Relaxed structures: Si2CGe

In Si2CGe, one Si atom in 16 (4-fold site) was replaced by Al or Ga. All runs used one cell of 32 atoms, in which the atoms and the lattice relaxed.

Si2CGe (Pmn21), relaxed in PBEsol (GPAW):
{"group": "Pmn2_1", "cell": {"a": 3.358, "b": 7.188, "c": 4.887}, "sites": [["C", "2a", 0, 0.9071, 0.9949], ["Ge", "2a", 0, 0.3627, 0.9842], ["Si", "2a", 0, 0.0897, 0.7074], ["Si", "2a", 0, 0.6715, 0.8134]]}

Si2CGe (Pmn21), relaxed in SCAN (GPAW):
{"group": "Pmn2_1", "cell": {"a": 3.431, "b": 7.114, "c": 4.884}, "sites": [["C", "2a", 0, 0.9053, 0.9949], ["Ge", "2a", 0, 0.3641, 0.9915], ["Si", "2a", 0, 0.0925, 0.7091], ["Si", "2a", 0, 0.6706, 0.8045]]}

Al substituting for Si (4-fold site) in Si2CGe (Pmn21), 1 in 16, relaxed in PBEsol (GPAW):
32
Lattice="-6.2666 -0.0139 -4.9605 6.2666 -0.0139 -4.9605 0 -7.4466 -4.9806" pbc="T T T"
Si 0.342 -5.003 -10.585
Si 2.791 -5.003 -10.585
C 0.014 -6.815 -9.986
C 3.119 -6.815 -9.986
C -3.103 -6.739 -10.009
Ge -0.156 -2.664 -9.995
Si -4.7 -6.869 -8.977
Si 1.567 -6.868 -8.859
Si -1.556 -6.794 -8.9
Si 4.69 -6.794 -8.9
Si 1.567 -2.466 -8.362
Si -1.859 -2.468 -8.305
Ge -4.7 -4.857 -7.78
Ge 1.567 -4.801 -7.61
C 1.567 -0.713 -7.551
Ge -1.866 -4.798 -7.548
Ge 5 -4.798 -7.548
C -1.592 -0.708 -7.519
Si -0.003 -0.651 -6.454
Si 3.136 -0.651 -6.454
Si -3.115 -0.631 -6.37
Si -0.118 -5.014 -5.928
Si 3.251 -5.014 -5.928
Ge 0.259 -2.717 -5.265
Ge 2.875 -2.717 -5.265
C -0.03 -6.725 -5.049
Ge -2.978 -2.651 -5.035
Si -1.274 -2.455 -3.344
Al 1.567 -2.446 -3.063
C -1.541 -0.694 -2.558
C 1.567 -0.595 -2.418
Si -0.018 -0.617 -1.41

Ga substituting for Si (4-fold site) in Si2CGe (Pmn21), 1 in 16, relaxed in PBEsol (GPAW):
32
Lattice="-6.2506 0.0028 -4.9534 6.2506 0.0028 -4.9534 0 -7.4569 -4.9491" pbc="T T T"
Si -2.888 -4.993 -10.699
Si -0.265 -4.993 -10.66
C -0.02 -6.799 -9.976
C 3.145 -6.799 -9.976
Ge -0.117 -2.628 -10.021
C -3.117 -6.749 -9.943
Si -1.558 -6.891 -8.864
Si 4.684 -6.891 -8.864
Si -4.688 -6.771 -8.862
Si 1.563 -6.776 -8.887
Si 1.563 -2.471 -8.339
Si -1.81 -2.415 -8.335
Ge -1.547 -4.769 -7.789
Ge 4.672 -4.769 -7.789
Ge 1.563 -4.775 -7.479
C -1.589 -0.714 -7.473
C 1.563 -0.693 -7.548
Ge -4.688 -4.886 -7.339
Si -3.144 -0.595 -6.37
Si 0.009 -0.642 -6.437
Si 3.116 -0.642 -6.437
Si -2.861 -4.995 -5.706
Si -0.237 -4.996 -5.745
Ge 0.265 -2.689 -5.22
Ge 2.86 -2.689 -5.22
Ge -3.009 -2.631 -5.067
C -0.008 -6.752 -4.99
Si -1.315 -2.418 -3.382
Ga 1.563 -2.538 -2.995
C -1.536 -0.717 -2.519
C 1.563 -0.548 -2.488
Si 0.019 -0.598 -1.416

Ga substituting for Si (4-fold site) in Si2CGe (Pmn21), 1 in 16, relaxed in SCAN (GPAW) (doubtful: it relaxed to a cell whose proportions differ from the given one's by over 8%):
32
Lattice="-6.734 -0.003 -4.931 6.734 -0.003 -4.931 0 -7.1683 -4.9353" pbc="T T T"
Si 0.003 -4.827 -10.808
C -3.356 -6.486 -9.885
C -0.005 -6.509 -9.894
C 3.372 -6.509 -9.894
Ge -0.018 -2.613 -9.925
Si -5.05 -6.512 -8.825
Si -1.678 -6.512 -8.833
Si 1.683 -6.509 -8.825
Si 5.045 -6.512 -8.833
Si -1.732 -2.367 -8.349
Si 1.683 -2.369 -8.345
Ge -1.696 -4.569 -7.459
Ge 1.683 -4.56 -7.467
Ge 5.063 -4.569 -7.459
Ge -5.05 -4.603 -7.438
C -1.701 -0.681 -7.435
C 1.683 -0.691 -7.438
Si -0.009 -0.668 -6.376
Si 3.376 -0.668 -6.376
Si -3.386 -0.637 -6.356
Si -3.37 -4.824 -5.877
Si -0.004 -4.814 -5.897
Si 3.371 -4.814 -5.897
C -0.011 -6.483 -4.954
Ge -3.348 -2.61 -4.994
Ge 0.03 -2.624 -5.045
Ge 3.337 -2.624 -5.045
Si -1.635 -2.364 -3.418
Ga 1.683 -2.379 -3.33
C -1.666 -0.678 -2.504
C 1.683 -0.559 -2.428
Si 0.019 -0.634 -1.425
